Relaxed structures from a DFT study of Nb on C's site in SiC (F-43m)

They can include metastable forms and reference structures, such as a clean host or a free molecule. Learned potentials proposed many of the starting structures, and made any amorphous part.

A periodic cell (C35NbSi36, charge +3), relaxed in DD-RSH-CAM:
72
Lattice="0 -4.3567 8.7134 8.7134 0 4.3567 -4.3567 8.7134 0" pbc="T T T"
Si 0.065 0.072 0.069
C -1.194 3.346 1.051
Nb 1.862 1.863 1.868
Si -0.406 2.252 2.244
Si -2.24 4.409 2.186
Si 0.053 6.49 2.188
Si 2.256 -0.401 2.261
C 1.091 3.269 3.242
C 1.049 -1.19 3.345
C -1.197 1.054 3.336
C 3.262 1.08 3.255
C -1.091 5.442 3.266
C 3.287 5.474 3.285
C 1.104 7.622 3.265
Si 6.507 2.176 4.339
Si -0.019 -0.008 4.367
Si 4.371 -0.036 4.36
Si -0.025 4.363 4.364
Si 4.357 4.366 4.36
Si -2.18 6.478 4.412
Si 2.206 6.564 4.363
Si 2.185 2.197 4.467
C 3.266 -1.098 5.441
C 1.07 1.104 5.424
C 5.428 1.088 5.432
C -1.09 3.252 5.435
C 1.126 5.432 5.4
C 5.415 5.472 5.444
C 3.284 3.281 5.458
C -3.276 5.413 5.471
C 3.286 7.663 5.471
Si -0.029 -2.183 6.501
Si 2.186 0.044 6.485
Si 6.496 -0.018 6.532
Si -0.01 2.181 6.539
Si 4.364 2.179 6.542
Si -2.178 4.321 6.522
Si 2.174 4.357 6.537
Si 0.048 6.525 6.479
Si 4.314 6.516 6.541
C 1.051 -1.022 7.517
C -1.009 5.401 7.533
C 5.43 -1.105 7.62
C -1.094 1.078 7.605
C 3.263 1.09 7.613
C 1.093 3.259 7.614
C 5.439 3.271 7.628
C 3.251 5.431 7.625
C -3.244 3.291 7.663
Si 2.25 -2.11 8.311
Si 6.538 -2.183 8.696
Si -0.008 0.013 8.695
Si 4.36 0.009 8.68
Si -2.18 2.146 8.694
Si 2.191 2.191 8.703
Si 0.031 4.34 8.709
Si 4.345 4.351 8.717
Si 6.471 2.179 8.759
C 5.477 -3.289 9.799
C 3.261 -1.113 9.792
C 7.602 -1.093 9.787
C 1.107 1.076 9.777
C 5.398 1.077 9.834
C -1.013 3.166 9.77
C 3.272 3.265 9.811
Si 4.485 -2.186 10.883
Si 6.531 0.001 10.879
Si 2.204 0.123 10.889
Si 4.362 2.209 10.915
Si 2.215 4.349 10.911
C 7.649 -3.245 12.01
C 5.444 -1.074 11.981

A periodic cell (C35NbSi36, charge +2, net moment 1 μB), relaxed in DD-RSH-CAM:
72
Lattice="0 -4.3567 8.7134 8.7134 0 4.3567 -4.3567 8.7134 0" pbc="T T T"
Si 0.079 0.093 0.088
C -1.193 3.356 1.049
Nb 1.74 1.726 1.746
Si -2.243 4.419 2.184
Si 0.064 6.485 2.186
Si -0.412 2.341 2.329
Si 2.346 -0.419 2.351
C 1.079 3.273 3.245
C -1.194 1.058 3.344
C 3.271 1.067 3.261
C -1.092 5.449 3.27
C 3.274 5.455 3.272
C 1.109 7.619 3.267
C 1.046 -1.189 3.357
Si 6.51 2.178 4.338
Si -0.018 -0.004 4.371
Si 4.375 -0.024 4.359
Si 2.175 2.186 4.403
Si -0.016 4.359 4.361
Si 4.35 4.363 4.353
Si -2.18 6.479 4.424
Si 2.211 6.555 4.36
C 3.272 -1.095 5.447
C 1.073 1.108 5.415
C 5.438 1.091 5.439
C -1.094 3.258 5.439
C 3.274 3.269 5.438
C 1.127 5.432 5.403
C 5.41 5.475 5.441
C -3.276 5.413 5.48
C 3.281 7.655 5.466
Si -0.028 -2.182 6.515
Si 6.509 -0.012 6.532
Si 2.186 0.055 6.48
Si -0.011 2.18 6.534
Si 4.362 2.183 6.532
Si -2.181 4.325 6.537
Si 2.179 4.349 6.529
Si 0.06 6.526 6.481
Si 4.317 6.526 6.54
C 1.05 -1.009 7.519
C -1 5.4 7.535
C 5.438 -1.101 7.62
C -1.099 1.081 7.604
C 3.268 1.095 7.611
C 1.095 3.254 7.611
C 5.436 3.275 7.628
C 3.253 5.43 7.624
C -3.255 3.285 7.658
Si 2.341 -2.018 8.298
Si 6.535 -2.185 8.701
Si -0.009 0.019 8.695
Si 4.359 0.006 8.688
Si -2.184 2.158 8.696
Si 2.191 2.185 8.705
Si 0.036 4.339 8.709
Si 4.343 4.353 8.722
Si 6.469 2.182 8.767
C 5.468 -3.287 9.799
C 3.269 -1.109 9.78
C 7.602 -1.094 9.792
C 1.111 1.067 9.778
C 5.4 1.081 9.835
C -1.002 3.165 9.767
C 3.269 3.264 9.812
Si 4.43 -2.195 10.874
Si 6.523 -0.004 10.883
Si 2.193 0.061 10.878
Si 4.355 2.201 10.918
Si 2.21 4.355 10.911
C 7.641 -3.247 12.006
C 5.428 -1.085 11.975

A periodic cell (C35NbSi36, charge +1), relaxed in DD-RSH-CAM:
72
Lattice="0 -4.3567 8.7134 8.7134 0 4.3567 -4.3567 8.7134 0" pbc="T T T"
C -1.079 3.264 1.079
Si 0.078 2.1 2.096
Si -2.168 4.339 2.186
Si 2.17 4.38 2.196
Si -0.003 6.526 2.199
Si 2.382 -0.201 2.583
C 1.096 3.263 3.246
C -1.071 1.09 3.267
C -1.093 5.433 3.279
C 3.251 5.456 3.285
C 1.089 7.625 3.276
C 1.048 -1.17 3.374
C 3.351 1.138 3.364
Si 3.955 8.526 4.167
Si -0.006 4.33 4.347
Si -0.022 0.017 4.38
Si 4.417 0.012 4.412
Si -2.161 2.194 4.351
Si 2.175 2.225 4.363
Si 6.514 2.212 4.368
Si 4.338 4.368 4.37
Si -2.18 6.478 4.412
Si 2.124 6.483 4.373
C 3.266 -1.079 5.442
C 1.08 1.135 5.42
C 5.473 1.104 5.486
C -1.093 3.272 5.452
C 3.261 3.287 5.465
C -3.294 5.426 5.478
C 1.05 5.425 5.456
C 5.435 5.438 5.47
C 3.174 7.547 5.496
Si -0.02 -2.163 6.524
Si 4.353 -2.162 6.537
Si 2.174 0.067 6.479
Si -0.011 2.194 6.538
Si 4.357 2.198 6.545
Si -2.202 4.35 6.512
Si 2.164 4.366 6.548
Si 6.535 0.012 6.575
Si 4.347 6.513 6.556
C 1.045 -0.983 7.537
C 5.432 -1.08 7.634
C -1.103 1.112 7.629
C 3.262 1.104 7.621
C -3.29 3.256 7.637
C 1.071 3.273 7.631
C 5.445 3.274 7.632
C 3.249 5.447 7.642
C -1.109 5.461 7.617
Si 2.36 -1.783 8.521
Si 6.524 -2.159 8.717
Si -0.024 0.027 8.721
Si 4.402 0.068 8.717
Si -2.203 2.138 8.736
Si 2.165 2.182 8.714
Si 0.012 4.373 8.712
Si 4.341 4.352 8.715
Nb 1.645 -3.836 9.255
C 5.407 -3.246 9.784
C 7.599 -1.071 9.814
C 3.342 -0.98 9.836
C 1.079 1.097 9.808
C 5.461 1.139 9.811
C -1.089 3.261 9.822
C 3.246 3.271 9.8
Si 2.118 4.362 10.84
Si 4.366 -2.151 10.899
Si 6.519 0.024 10.903
Si 4.334 2.184 10.891
C 7.514 -3.223 11.903
C 5.432 -1.061 11.993

A periodic cell (C35NbSi36, net moment 1 μB), relaxed in DD-RSH-CAM:
72
Lattice="0 -4.3567 8.7134 8.7134 0 4.3567 -4.3567 8.7134 0" pbc="T T T"
C -1.07 3.253 1.076
Si 0.115 2.058 2.056
Si -2.163 4.33 2.18
Si 2.164 4.38 2.194
Si -0.02 6.53 2.194
Si 2.363 -0.113 2.556
C 1.099 3.249 3.237
C -1.06 1.086 3.256
C -1.096 5.426 3.276
C 3.243 5.449 3.283
C 1.078 7.62 3.276
C 1.064 -1.154 3.361
C 3.368 1.14 3.406
Si 3.9 8.493 4.124
Si -2.157 2.182 4.341
Si -0.009 4.319 4.339
Si -0.018 0.014 4.375
Si 4.417 0.005 4.426
Si 2.178 2.223 4.372
Si 6.516 2.209 4.361
Si 4.335 4.366 4.367
Si -2.177 6.488 4.401
Si 2.112 6.475 4.371
C 3.267 -1.086 5.449
C 1.079 1.128 5.427
C -1.101 3.265 5.445
C 5.482 1.102 5.486
C 3.259 3.291 5.471
C -3.3 5.433 5.466
C 1.04 5.412 5.454
C 5.431 5.431 5.47
C 3.157 7.528 5.494
Si -0.02 -2.167 6.531
Si 4.342 -2.174 6.542
Si 2.176 0.055 6.488
Si -0.017 2.191 6.535
Si 4.359 2.196 6.542
Si -2.209 4.354 6.5
Si 2.159 4.366 6.55
Si 6.542 0.008 6.57
Si 4.351 6.524 6.553
C 5.432 -1.082 7.629
C 1.056 -0.995 7.551
C -1.108 1.109 7.624
C 3.261 1.107 7.614
C -3.318 3.23 7.604
C 1.059 3.274 7.629
C 5.447 3.271 7.631
C -1.118 5.46 7.613
C 3.247 5.45 7.638
Si 2.336 -1.821 8.594
Si 6.519 -2.162 8.716
Si -0.025 0.021 8.717
Si 4.396 0.069 8.707
Si -2.21 2.133 8.733
Si 2.154 2.18 8.705
Si -0.01 4.377 8.714
Si 4.337 4.353 8.709
Nb 1.613 -3.921 9.185
C 5.39 -3.243 9.777
C 7.601 -1.074 9.811
C 3.347 -0.952 9.835
C 1.07 1.098 9.806
C 5.459 1.132 9.799
C -1.095 3.26 9.826
C 3.234 3.269 9.785
Si 2.099 4.358 10.829
Si 4.341 -2.154 10.897
Si 6.516 0.021 10.896
Si 4.319 2.174 10.876
C 7.485 -3.225 11.877
C 5.428 -1.062 11.988

A periodic cell (C35NbSi36, charge -1), relaxed in DD-RSH-CAM:
72
Lattice="0 -4.3567 8.7134 8.7134 0 4.3567 -4.3567 8.7134 0" pbc="T T T"
C -1.07 3.28 1.099
Si 0.083 2.1 2.105
Si -2.162 4.344 2.191
Si 2.164 4.376 2.192
Si -0.059 6.555 2.187
Si 2.254 -0.004 2.45
C -1.069 1.095 3.282
C 1.1 3.268 3.253
C -1.097 5.44 3.285
C 3.25 5.412 3.285
C 1.019 7.632 3.272
C 1.1 -1.135 3.385
C 3.337 1.141 3.384
Si 0.005 4.343 4.346
Si 2.146 6.521 4.342
Si -0.007 0.012 4.385
Si 4.388 0.013 4.417
Si -2.159 2.184 4.354
Si 2.183 2.23 4.379
Si 6.556 2.206 4.375
Si 4.349 4.355 4.376
Si -2.166 6.508 4.413
C 1.088 1.136 5.438
C -1.085 3.273 5.437
C 3.273 -1.08 5.472
C 5.487 1.099 5.477
C 3.267 3.291 5.483
C -3.279 5.433 5.466
C 1.066 5.441 5.465
C 5.442 5.435 5.472
C 3.27 7.591 5.522
Si 0.026 -2.149 6.545
Si 2.187 0.062 6.506
Si -0.014 2.199 6.54
Si 4.371 2.199 6.549
Si -2.196 4.341 6.507
Si 4.336 -2.176 6.556
Si 6.567 0.012 6.564
Si 2.174 4.378 6.561
Si 4.391 6.546 6.572
C -3.243 3.164 7.538
C 5.442 -1.09 7.624
C 1.094 -0.977 7.571
C -1.096 1.095 7.625
C 3.272 1.112 7.618
C 1.058 3.289 7.633
C 5.457 3.272 7.636
C -1.146 5.442 7.643
C 3.268 5.46 7.642
Si 6.533 -2.163 8.724
Si 2.255 -1.913 8.686
Si -0.012 0.023 8.715
Si 4.39 0.045 8.702
Si -2.202 2.137 8.715
Si 2.154 2.194 8.692
Si -0.034 4.382 8.729
Si 4.348 4.36 8.707
Nb 1.257 -3.929 9.14
C 5.409 -3.246 9.801
C 7.621 -1.077 9.817
C 3.332 -0.972 9.831
C 1.066 1.121 9.809
C 5.461 1.1 9.79
C -1.152 3.297 9.798
C 3.243 3.268 9.752
Si 4.304 2.14 10.846
Si 4.351 -2.149 10.911
Si 6.53 0.006 10.902
Si 2.14 4.335 10.869
C 7.605 -3.196 11.942
C 5.449 -1.075 12.002
Si 3.766 3.818 12.53

A periodic cell (C35NbSi36, charge -1, net moment 2 μB), relaxed in DD-RSH-CAM:
72
Lattice="0 -4.3567 8.7134 8.7134 0 4.3567 -4.3567 8.7134 0" pbc="T T T"
C -1.059 3.247 1.073
Si 0.154 2.019 2.022
Si -2.155 4.328 2.183
Si 2.172 4.382 2.194
Si -0.016 6.531 2.205
Si 2.329 -0.143 2.576
C 1.105 3.244 3.226
C -1.048 1.084 3.254
C -1.093 5.421 3.286
C 3.247 5.457 3.284
C 1.082 7.622 3.278
C 1.058 -1.172 3.411
C 3.358 1.133 3.4
Si 3.969 8.575 4.217
Si -2.147 2.182 4.343
Si -0.001 4.314 4.339
Si -0.019 0.012 4.39
Si 4.413 0.009 4.42
Si 2.18 2.224 4.366
Si 6.511 2.212 4.361
Si 4.335 4.373 4.371
Si -2.175 6.482 4.422
Si 2.118 6.488 4.37
C 1.081 1.141 5.423
C -1.093 3.267 5.45
C 1.05 5.413 5.445
C 3.272 -1.077 5.452
C 5.477 1.107 5.489
C 3.258 3.293 5.472
C -3.301 5.427 5.477
C 5.432 5.429 5.479
C 3.142 7.54 5.489
Si 4.356 -2.164 6.541
Si 2.179 0.074 6.484
Si -0.018 2.194 6.542
Si 4.36 2.202 6.545
Si -2.21 4.357 6.508
Si 4.357 6.551 6.55
Si -0.015 -2.172 6.558
Si 6.54 0.01 6.572
Si 2.161 4.374 6.551
C 1.049 -0.948 7.533
C 5.44 -1.075 7.637
C -1.114 1.121 7.633
C 3.265 1.116 7.619
C -3.316 3.24 7.616
C 1.063 3.276 7.632
C 5.452 3.272 7.635
C -1.092 5.486 7.597
C 3.252 5.456 7.638
Si 2.31 -1.796 8.561
Si 6.526 -2.158 8.724
Si -0.026 0.035 8.717
Si 4.396 0.07 8.711
Si -2.219 2.144 8.748
Si 2.156 2.184 8.714
Si 0.007 4.386 8.723
Si 4.341 4.358 8.715
Nb 1.74 -3.924 9.154
C 5.406 -3.24 9.788
C 7.599 -1.075 9.827
C 3.341 -0.953 9.827
C 1.075 1.099 9.814
C 5.463 1.137 9.802
C 3.238 3.273 9.792
C -1.077 3.247 9.851
Si 2.109 4.359 10.847
Si 4.332 -2.158 10.892
Si 6.512 0.026 10.904
Si 4.332 2.191 10.89
C 7.481 -3.232 11.9
C 5.419 -1.06 11.99

A periodic cell (C35NbSi36, charge +1), relaxed in HSE06:
72
Lattice="0 -4.3567 8.7134 8.7134 0 4.3567 -4.3567 8.7134 0" pbc="T T T"
Si 0.065 0.081 0.079
C -1.201 3.357 1.048
Nb 1.645 1.612 1.632
Si -2.247 4.416 2.177
Si 0.058 6.477 2.179
Si 2.382 -0.419 2.384
Si -0.397 2.372 2.357
C 1.074 3.277 3.245
C -1.202 1.06 3.343
C 3.274 1.061 3.263
C -1.098 5.445 3.268
C 3.263 5.446 3.26
C 1.102 7.611 3.263
C 1.042 -1.192 3.356
Si 6.507 2.177 4.335
Si 4.343 4.36 4.344
Si -0.024 -0.005 4.361
Si 4.369 -0.023 4.353
Si 2.165 2.18 4.364
Si -0.016 4.349 4.352
Si -2.188 6.477 4.421
Si 2.202 6.543 4.352
C 3.269 -1.099 5.444
C 1.07 1.106 5.402
C 5.437 1.087 5.438
C -1.104 3.254 5.436
C 3.265 3.262 5.424
C 1.118 5.428 5.4
C 5.403 5.474 5.436
C -3.283 5.408 5.479
C 3.26 7.637 5.458
Si -0.032 -2.185 6.518
Si 6.511 -0.012 6.529
Si 2.178 0.051 6.473
Si -0.017 2.173 6.523
Si 4.355 2.182 6.523
Si -2.186 4.322 6.539
Si 2.174 4.342 6.52
Si 0.057 6.521 6.478
Si 4.313 6.528 6.535
C 1.049 -1.01 7.514
C -1.003 5.398 7.526
C 5.434 -1.102 7.613
C -1.106 1.075 7.599
C 3.264 1.094 7.603
C 1.089 3.247 7.604
C -3.266 3.268 7.642
C 5.426 3.274 7.623
C 3.246 5.426 7.619
Si 2.372 -1.989 8.309
Si 6.525 -2.189 8.697
Si -0.014 0.01 8.691
Si 4.352 0.001 8.687
Si -2.19 2.159 8.691
Si 2.183 2.176 8.699
Si 0.023 4.335 8.7
Si 4.336 4.35 8.72
Si 6.463 2.178 8.762
C 5.452 -3.29 9.79
C 3.271 -1.101 9.774
C 7.597 -1.099 9.787
C 1.107 1.055 9.775
C 5.397 1.081 9.827
C -1.002 3.158 9.762
C 3.258 3.258 9.805
Si 4.394 -2.2 10.864
Si 2.185 0.027 10.871
Si 6.514 -0.009 10.878
Si 4.347 2.191 10.911
Si 2.193 4.352 10.901
C 7.621 -3.254 11.99
C 5.417 -1.092 11.967

A periodic cell (C35NbSi36, charge +1), relaxed in DD-RSH-CAM:
72
Lattice="0 -4.3567 8.7134 8.7134 0 4.3567 -4.3567 8.7134 0" pbc="T T T"
Si 0.063 0.08 0.077
C -1.2 3.356 1.047
Nb 1.645 1.612 1.632
Si -2.247 4.415 2.177
Si 0.058 6.477 2.179
Si 2.385 -0.418 2.385
Si -0.396 2.373 2.359
C 1.075 3.278 3.246
C -1.202 1.059 3.343
C 3.275 1.062 3.263
C -1.099 5.444 3.268
C 3.263 5.446 3.26
C 1.101 7.611 3.263
C 1.041 -1.192 3.356
Si 6.507 2.176 4.335
Si 4.343 4.36 4.344
Si -0.024 -0.005 4.361
Si 4.369 -0.023 4.353
Si 2.165 2.18 4.364
Si -0.017 4.349 4.352
Si -2.188 6.477 4.42
Si 2.201 6.543 4.352
C 3.269 -1.1 5.444
C 1.07 1.106 5.403
C 5.436 1.087 5.438
C -1.104 3.254 5.436
C 3.265 3.262 5.424
C 1.118 5.428 5.4
C 5.403 5.474 5.436
C -3.282 5.408 5.478
C 3.259 7.636 5.458
Si -0.032 -2.185 6.518
Si 6.511 -0.012 6.529
Si 2.177 0.051 6.473
Si -0.017 2.173 6.524
Si 4.354 2.181 6.523
Si -2.186 4.322 6.539
Si 2.174 4.342 6.52
Si 0.057 6.521 6.478
Si 4.313 6.528 6.534
C 1.049 -1.011 7.515
C -1.003 5.397 7.526
C 5.434 -1.102 7.613
C -1.105 1.075 7.599
C 3.263 1.094 7.603
C 1.088 3.247 7.604
C -3.266 3.267 7.641
C 5.426 3.273 7.623
C 3.246 5.426 7.619
Si 2.373 -1.988 8.311
Si 6.525 -2.188 8.696
Si -0.014 0.01 8.692
Si 4.352 0.001 8.686
Si -2.19 2.159 8.691
Si 2.182 2.176 8.699
Si 0.023 4.335 8.7
Si 4.336 4.35 8.719
Si 6.463 2.177 8.762
C 5.452 -3.29 9.79
C 3.272 -1.1 9.775
C 7.597 -1.099 9.787
C 1.107 1.055 9.775
C 5.397 1.081 9.827
C -1.002 3.158 9.761
C 3.258 3.258 9.805
Si 4.393 -2.2 10.864
Si 2.184 0.027 10.871
Si 6.514 -0.009 10.878
Si 4.347 2.191 10.911
Si 2.193 4.352 10.901
C 7.62 -3.254 11.989
C 5.417 -1.092 11.967

A periodic cell (C35NbSi36, charge +2, atomic moments summing to 0.6 μB), relaxed in r2SCAN:
72
Lattice="0 -4.3567 8.7134 8.7134 0 4.3567 -4.3567 8.7134 0" pbc="T T T"
C -1.062 3.246 1.072
Si 0.093 2.083 2.084
Si -2.158 4.325 2.183
Si 2.172 4.379 2.195
Si 0.005 6.514 2.201
Si 2.342 -0.164 2.597
C 1.107 3.244 3.233
C -1.057 1.078 3.252
C -1.087 5.425 3.274
C 3.257 5.451 3.28
C 1.089 7.619 3.269
C 1.052 -1.173 3.372
C 3.352 1.132 3.361
Si 3.932 8.55 4.198
Si -2.153 2.184 4.339
Si 0.005 4.32 4.335
Si -0.02 0.011 4.381
Si 4.42 0.003 4.409
Si 2.181 2.22 4.368
Si 6.513 2.21 4.364
Si 4.343 4.36 4.367
Si -2.169 6.473 4.407
Si 2.128 6.479 4.362
C 3.272 -1.087 5.442
C 1.085 1.125 5.421
C -1.083 3.261 5.441
C 5.474 1.099 5.477
C 3.268 3.281 5.461
C -3.289 5.424 5.468
C 1.062 5.418 5.453
C 5.443 5.427 5.468
C 3.177 7.541 5.496
Si -0.017 -2.167 6.516
Si 4.366 -2.163 6.526
Si 2.186 0.064 6.477
Si -0.004 2.187 6.533
Si 4.364 2.194 6.542
Si -2.19 4.342 6.475
Si 2.177 4.359 6.542
Si 6.532 0.008 6.572
Si 4.352 6.503 6.556
C 1.051 -0.988 7.535
C 5.436 -1.088 7.634
C -1.097 1.101 7.621
C 3.271 1.1 7.617
C -3.29 3.256 7.636
C 1.084 3.263 7.622
C 5.454 3.265 7.627
C 3.256 5.44 7.638
C -1.102 5.457 7.618
Si 2.329 -1.77 8.551
Si 6.534 -2.165 8.712
Si -0.02 0.021 8.716
Si 4.409 0.064 8.71
Si -2.196 2.104 8.729
Si 2.175 2.175 8.709
Si 4.349 4.344 8.708
Si 0.055 4.364 8.706
Nb 1.734 -3.924 9.159
C 5.42 -3.247 9.786
C 7.604 -1.078 9.809
C 3.341 -0.985 9.832
C 1.083 1.094 9.8
C 5.47 1.129 9.802
C -1.09 3.265 9.82
C 3.253 3.265 9.796
Si 2.125 4.351 10.838
Si 4.372 -2.154 10.899
Si 6.523 0.014 10.894
Si 4.333 2.169 10.876
C 7.52 -3.227 11.902
C 5.435 -1.065 11.987
